Computed properties of Ag4TeSe2 (P1)

The starting structure is a calculated one from the Alexandria database (agm005886787).

Method
PBEsol: plane-wave DFT (VASP), gave the structure
r2SCAN: meta-GGA DFT (VASP), at the PBEsol geometry
r2SCAN-L: meta-GGA DFT (VASP), at the PBEsol geometry

Computing times, on virtual CPUs of a shared Intel Xeon server
Method | k-points | One run
PBEsol (VASP) | 6×5×4 | 3.9 min on 6 CPUs
r2SCAN (VASP) | 6×5×4 | 4.6 min on 12 CPUs
r2SCAN-L (VASP) | 6×5×4 | 2.5 min on 12 CPUs
HSE06 (VASP) | 6×6×4 | 2.8 h on 16 CPUs
One run is the wall time to compute the 14-atom cell from scratch, at fixed geometry with those k-points, plus any analysis of its bands, orbitals and charges, which differs between methods. HSE06 (VASP) takes its exact exchange from every second k-point along each axis.

r2SCAN-L is an orbital-free form of r2SCAN, which takes the density's Laplacian in place of the kinetic energy density. The density of states is a broadened average over interpolated bands, and can be 20% or more from the value at the Fermi level itself.

Structure
The crystal is triclinic (P1). Its primitive cell in extended XYZ format, in Å:
14
Lattice="5.9417 -0.001 -0.0013 -0.8813 6.5892 -0.1997 -1.5327 -3.4559 8.0422" pbc="T T T"
Se -0.592 0.604 5.278
Se 1.439 -0.558 1.996
Se 2.429 2.563 5.505
Se 4.821 1.827 1.094
Ag 3.484 2.788 7.795
Ag -0.626 -1.325 3.553
Ag -1.553 -0.063 7.525
Ag -0.818 2.554 3.521
Ag 2.231 1.49 0.211
Ag 1.446 0.698 7.145
Ag 2.078 1.713 3.057
Ag 3.008 -0.369 4.952
Te 1.259 -2.285 5.574
Te 2.527 4.182 1.783

Properties
Formation energy (eV/atom): PBEsol gives 0.008
Volume per atom (Å³): PBEsol gives 22.20
Density of states within 0.4 eV of E_F (states/eV per atom): PBEsol gives 0.18, r2SCAN gives 0.11, r2SCAN-L gives 0.13

It has no band gap in PBEsol, and the states at the Fermi level are mainly Ag d and Se p. The machine-learned potential PET-MAD-S 1.6 has no result, as it relaxes the crystal to another structure.